Relaxed structures: Cd3HgS2Se2

Biaxial strain was applied to Cd3HgS2Se2 in the (11-20) plane. Positive strain is tensile. Indices refer to the conventional cell of the ordered crystal (R3m). The atoms and the rest of the lattice relaxed, so that the only stress is the imposed one.

Cd3HgS2Se2 (R3m), relaxed in HSE06 (VASP):
{"group": "R3m", "cell": {"a": 4.26, "c": 41.791}, "sites": [["Cd", "3a", 0, 0, 0.503], ["Cd", "3a", 0, 0, 0.7501], ["Cd", "3a", 0, 0, 0.9969], ["Hg", "3a", 0, 0, 0.2501], ["S", "3a", 0, 0, 0.3116], ["S", "3a", 0, 0, 0.5641], ["Se", "3a", 0, 0, 0.0606], ["Se", "3a", 0, 0, 0.8136]]}

Cd3HgS2Se2 (R3m), relaxed in PBEsol (VASP):
{"group": "R3m", "cell": {"a": 4.225, "c": 41.393}, "sites": [["Cd", "3a", 0, 0, 0.0032], ["Cd", "3a", 0, 0, 0.2499], ["Cd", "3a", 0, 0, 0.4969], ["Hg", "3a", 0, 0, 0.75], ["S", "3a", 0, 0, 0.436], ["S", "3a", 0, 0, 0.6882], ["Se", "3a", 0, 0, 0.1864], ["Se", "3a", 0, 0, 0.9394]]}

Cd3HgS2Se2 (R3m), -0.8% biaxial strain in the (11-20) plane, relaxed in HSE06 (VASP):
{"group": "Cm", "cell": {"a": 7.319, "b": 4.293, "c": 14.033, "beta": 100.01}, "sites": [["Cd", "2a", 0.0024, 0.5, 0.5086], ["Cd", "2a", 0.2486, 0.5, 0.2498], ["Cd", "2a", 0.4951, 0.5, 0.9901], ["Hg", "2a", 0.2487, 0, 0.7499], ["S", "2a", 0.0655, 0.5, 0.6927], ["S", "2a", 0.3124, 0, 0.9354], ["Se", "2a", 0.0618, 0, 0.1822], ["Se", "2a", 0.3156, 0.5, 0.4413]]}

Cd3HgS2Se2 (R3m), -0.8% biaxial strain in the (11-20) plane, relaxed in PBEsol (VASP):
{"group": "Cm", "cell": {"a": 7.259, "b": 4.26, "c": 13.899, "beta": 100.03}, "sites": [["Cd", "2a", 0.0025, 0.5, 0.5088], ["Cd", "2a", 0.2485, 0.5, 0.2498], ["Cd", "2a", 0.4949, 0.5, 0.9898], ["Hg", "2a", 0.2483, 0, 0.7496], ["S", "2a", 0.0654, 0.5, 0.6927], ["S", "2a", 0.3126, 0, 0.9359], ["Se", "2a", 0.0618, 0, 0.1821], ["Se", "2a", 0.3159, 0.5, 0.4413]]}

Cd3HgS2Se2 (R3m), -0.8% biaxial strain in the (11-20) plane, relaxed in r2SCAN (VASP):
{"group": "Cm", "cell": {"a": 7.32, "b": 4.296, "c": 14.01, "beta": 100.03}, "sites": [["Cd", "2a", 0.0022, 0.5, 0.5085], ["Cd", "2a", 0.2484, 0.5, 0.2497], ["Cd", "2a", 0.4953, 0.5, 0.9899], ["Hg", "2a", 0.2482, 0, 0.7497], ["S", "2a", 0.0654, 0.5, 0.6925], ["S", "2a", 0.313, 0, 0.9361], ["Se", "2a", 0.0618, 0, 0.1822], ["Se", "2a", 0.3156, 0.5, 0.4413]]}

Cd3HgS2Se2 (R3m), +0.8% biaxial strain in the (11-20) plane, relaxed in HSE06 (VASP):
{"group": "Cm", "cell": {"a": 7.437, "b": 4.227, "c": 14.259, "beta": 100.01}, "sites": [["Cd", "2a", 0.0036, 0.5, 0.5093], ["Cd", "2a", 0.2515, 0.5, 0.2505], ["Cd", "2a", 0.4984, 0.5, 0.9911], ["Hg", "2a", 0.2514, 0, 0.7508], ["S", "2a", 0.0628, 0.5, 0.6917], ["S", "2a", 0.3109, 0, 0.9345], ["Se", "2a", 0.0596, 0, 0.1816], ["Se", "2a", 0.3118, 0.5, 0.4405]]}

Cd3HgS2Se2 (R3m), +0.8% biaxial strain in the (11-20) plane, relaxed in PBEsol (VASP):
{"group": "Cm", "cell": {"a": 7.376, "b": 4.191, "c": 14.124, "beta": 100.03}, "sites": [["Cd", "2a", 0.0037, 0.5, 0.5096], ["Cd", "2a", 0.2515, 0.5, 0.2506], ["Cd", "2a", 0.4984, 0.5, 0.9908], ["Hg", "2a", 0.2516, 0, 0.7506], ["S", "2a", 0.0627, 0.5, 0.6916], ["S", "2a", 0.3109, 0, 0.9349], ["Se", "2a", 0.0594, 0, 0.1814], ["Se", "2a", 0.3117, 0.5, 0.4404]]}

Cd3HgS2Se2 (R3m), +0.8% biaxial strain in the (11-20) plane, relaxed in r2SCAN (VASP):
{"group": "Cm", "cell": {"a": 7.438, "b": 4.226, "c": 14.236, "beta": 100.03}, "sites": [["Cd", "2a", 0.0037, 0.5, 0.5092], ["Cd", "2a", 0.2515, 0.5, 0.2505], ["Cd", "2a", 0.4982, 0.5, 0.991], ["Hg", "2a", 0.2519, 0, 0.7508], ["S", "2a", 0.0627, 0.5, 0.6914], ["S", "2a", 0.3108, 0, 0.9351], ["Se", "2a", 0.0595, 0, 0.1815], ["Se", "2a", 0.3117, 0.5, 0.4404]]}

Cd3HgS2Se2 (R3m), +1.6% biaxial strain in the (11-20) plane, relaxed in HSE06 (VASP):
{"group": "Cm", "cell": {"a": 7.496, "b": 4.197, "c": 14.372, "beta": 100.01}, "sites": [["Cd", "2a", 0.0003, 0, 0.0085], ["Cd", "2a", 0.2472, 0, 0.7491], ["Cd", "2a", 0.4957, 0, 0.4904], ["Hg", "2a", 0.2475, 0.5, 0.2488], ["S", "2a", 0.1898, 0.5, 0.0659], ["S", "2a", 0.4385, 0, 0.3087], ["Se", "2a", 0.1897, 0, 0.5599], ["Se", "2a", 0.4413, 0.5, 0.8187]]}

Cd3HgS2Se2 (R3m), +1.6% biaxial strain in the (11-20) plane, relaxed in PBEsol (VASP):
{"group": "Cm", "cell": {"a": 7.435, "b": 4.158, "c": 14.236, "beta": 100.03}, "sites": [["Cd", "2a", 0.0001, 0, 0.0087], ["Cd", "2a", 0.2471, 0, 0.749], ["Cd", "2a", 0.4957, 0, 0.4901], ["Hg", "2a", 0.2469, 0.5, 0.2489], ["S", "2a", 0.1899, 0.5, 0.0655], ["S", "2a", 0.4385, 0, 0.3088], ["Se", "2a", 0.1901, 0, 0.56], ["Se", "2a", 0.4417, 0.5, 0.8189]]}

Cd3HgS2Se2 (R3m), +1.6% biaxial strain in the (11-20) plane, relaxed in r2SCAN (VASP):
{"group": "Cm", "cell": {"a": 7.497, "b": 4.193, "c": 14.349, "beta": 100.03}, "sites": [["Cd", "2a", 0.0044, 0.5, 0.5095], ["Cd", "2a", 0.2528, 0.5, 0.2509], ["Cd", "2a", 0.4995, 0.5, 0.9914], ["Hg", "2a", 0.2536, 0, 0.7513], ["S", "2a", 0.0615, 0.5, 0.6909], ["S", "2a", 0.3099, 0, 0.9347], ["Se", "2a", 0.0583, 0, 0.1812], ["Se", "2a", 0.31, 0.5, 0.44]]}

Cd3HgS2Se2 (R3m), +1.6% biaxial strain in the (11-20) plane, other dimensions held, relaxed in HSE06 (VASP):
{"group": "Cm", "cell": {"a": 7.496, "b": 4.26, "c": 14.372, "beta": 100.01}, "sites": [["Cd", "2a", 0.0016, 0, 0.0088], ["Cd", "2a", 0.2485, 0, 0.7495], ["Cd", "2a", 0.4964, 0, 0.4908], ["Hg", "2a", 0.2489, 0.5, 0.2492], ["S", "2a", 0.189, 0.5, 0.0656], ["S", "2a", 0.4373, 0, 0.3084], ["Se", "2a", 0.188, 0, 0.5594], ["Se", "2a", 0.4402, 0.5, 0.8182]]}

Cd3HgS2Se2 (R3m), +1.6% biaxial strain in the (11-20) plane, other dimensions held, relaxed in PBEsol (VASP):
{"group": "Cm", "cell": {"a": 7.435, "b": 4.225, "c": 14.236, "beta": 100.03}, "sites": [["Cd", "2a", 0.0016, 0, 0.009], ["Cd", "2a", 0.2485, 0, 0.7494], ["Cd", "2a", 0.4964, 0, 0.4906], ["Hg", "2a", 0.2487, 0.5, 0.2494], ["S", "2a", 0.1889, 0.5, 0.0652], ["S", "2a", 0.4373, 0, 0.3085], ["Se", "2a", 0.1882, 0, 0.5595], ["Se", "2a", 0.4404, 0.5, 0.8183]]}

Cd3HgS2Se2 (R3m), +1.6% biaxial strain in the (11-20) plane, other dimensions held, relaxed in r2SCAN (VASP):
{"group": "Cm", "cell": {"a": 7.497, "b": 4.26, "c": 14.349, "beta": 100.03}, "sites": [["Cd", "2a", 0.0036, 0.5, 0.509], ["Cd", "2a", 0.2514, 0.5, 0.2505], ["Cd", "2a", 0.4982, 0.5, 0.9911], ["Hg", "2a", 0.2515, 0, 0.7508], ["S", "2a", 0.0626, 0.5, 0.6912], ["S", "2a", 0.311, 0, 0.9351], ["Se", "2a", 0.0597, 0, 0.1818], ["Se", "2a", 0.3119, 0.5, 0.4405]]}
